Relaxed structures: Na4C4P3N

The P and N atoms of Na4C4P3N were arranged in different patterns on the sites that they share. All patterns used one cell of 24 atoms with 8 of these sites, and the atoms and the lattice relaxed.

Na4C4P3N (Fmm2), Fmm2 order, relaxed in HSE06 (VASP):
{"group": "Fmm2", "cell": {"a": 8.75, "b": 10.758, "c": 11.482}, "sites": [["C", "4a", 0, 0, 0.43], ["C", "4a", 0, 0, 0.8688], ["C", "8b", 0.25, 0.25, 0.0699], ["N", "4a", 0, 0, 0.7669], ["Na", "8c", 0, 0.2364, 0.9486], ["Na", "8d", 0.1865, 0, 0.5951], ["P", "4a", 0, 0, 0.2932], ["P", "8b", 0.25, 0.25, 0.2069]]}

Na4C4P3N (Fmm2), C2 order, relaxed in HSE06 (VASP):
{"group": "Fmm2", "cell": {"a": 8.762, "b": 10.549, "c": 12.217}, "sites": [["C", "4a", 0, 0, 0.0775], ["C", "4a", 0, 0, 0.5601], ["C", "8b", 0.25, 0.25, 0.4359], ["N", "4a", 0, 0, 0.6558], ["Na", "8c", 0, 0.2491, 0.5495], ["Na", "8d", 0.2379, 0, 0.9576], ["P", "4a", 0, 0, 0.206], ["P", "8b", 0.25, 0.25, 0.3073]]}

Na4C4P3N (Fmm2), C2 order, relaxed in PBEsol (GPAW):
{"group": "Fmm2", "cell": {"a": 8.243, "b": 10.483, "c": 11.416}, "sites": [["C", "4a", 0, 0, 0.0815], ["C", "4a", 0, 0, 0.5762], ["C", "8b", 0.25, 0.25, 0.4292], ["N", "4a", 0, 0, 0.6792], ["Na", "8c", 0, 0.2484, 0.5602], ["Na", "8d", 0.2364, 0, 0.9417], ["P", "4a", 0, 0, 0.221], ["P", "8b", 0.25, 0.25, 0.2899]]}

Na4C4P3N (Fmm2), C2 order, relaxed in r2SCAN (VASP):
{"group": "Fmm2", "cell": {"a": 8.339, "b": 10.672, "c": 11.476}, "sites": [["C", "4a", 0, 0, 0.4285], ["C", "4a", 0, 0, 0.9239], ["C", "8b", 0.25, 0.25, 0.0667], ["N", "4a", 0, 0, 0.3262], ["Na", "8c", 0, 0.2484, 0.4367], ["Na", "8d", 0.2389, 0, 0.0601], ["P", "4a", 0, 0, 0.7863], ["P", "8b", 0.25, 0.25, 0.2041]]}

Na4C4P3N (Amm2), unstable to distortion according to a learned potential, relaxed in PBEsol (GPAW):
{"group": "Amm2", "cell": {"a": 4.017, "b": 10.708, "c": 11.238}, "sites": [["C", "2b", 0.5, 0, 0.1338], ["C", "2b", 0.5, 0, 0.6929], ["C", "4d", 0, 0.2323, 0.3231], ["N", "2b", 0.5, 0, 0.0292], ["Na", "2a", 0, 0, 0.2791], ["Na", "2a", 0, 0, 0.8527], ["Na", "4e", 0.5, 0.2427, 0.6938], ["P", "2b", 0.5, 0, 0.5503], ["P", "4d", 0, 0.2201, 0.464]]}

Na4C4P3N (Amm2), unstable to distortion according to a learned potential, relaxed in r2SCAN (VASP):
{"group": "Amm2", "cell": {"a": 4.059, "b": 10.97, "c": 11.253}, "sites": [["C", "2b", 0.5, 0, 0.1413], ["C", "2b", 0.5, 0, 0.6973], ["C", "4d", 0, 0.2331, 0.3176], ["N", "2b", 0.5, 0, 0.0371], ["Na", "2a", 0, 0, 0.2882], ["Na", "2a", 0, 0, 0.8536], ["Na", "4e", 0.5, 0.2444, 0.6878], ["P", "2b", 0.5, 0, 0.5565], ["P", "4d", 0, 0.2332, 0.4576]]}

Na4C4P3N (Pmm2), relaxed in PBEsol (GPAW):
{"group": "Pmm2", "cell": {"a": 5.375, "b": 8.252, "c": 5.226}, "sites": [["C", "1a", 0, 0, 0.4199], ["C", "1b", 0, 0.5, 0.2527], ["C", "2h", 0.5, 0.2832, 0.6506], ["N", "1b", 0, 0.5, 0.0278], ["Na", "1c", 0.5, 0, 0.432], ["Na", "1d", 0.5, 0.5, 0.3055], ["Na", "2g", 0, 0.2904, 0.648], ["P", "1a", 0, 0, 0.1137], ["P", "2h", 0.5, 0.199, 0.9256]]}

Na4C4P3N (Pmm2), relaxed in r2SCAN (VASP):
{"group": "Pmm2", "cell": {"a": 5.498, "b": 8.314, "c": 5.28}, "sites": [["C", "1a", 0, 0, 0.437], ["C", "1b", 0, 0.5, 0.255], ["C", "2h", 0.5, 0.2865, 0.6385], ["N", "1b", 0, 0.5, 0.0326], ["Na", "1c", 0.5, 0, 0.4263], ["Na", "1d", 0.5, 0.5, 0.2935], ["Na", "2g", 0, 0.2916, 0.6577], ["P", "1a", 0, 0, 0.1368], ["P", "2h", 0.5, 0.2106, 0.9132]]}
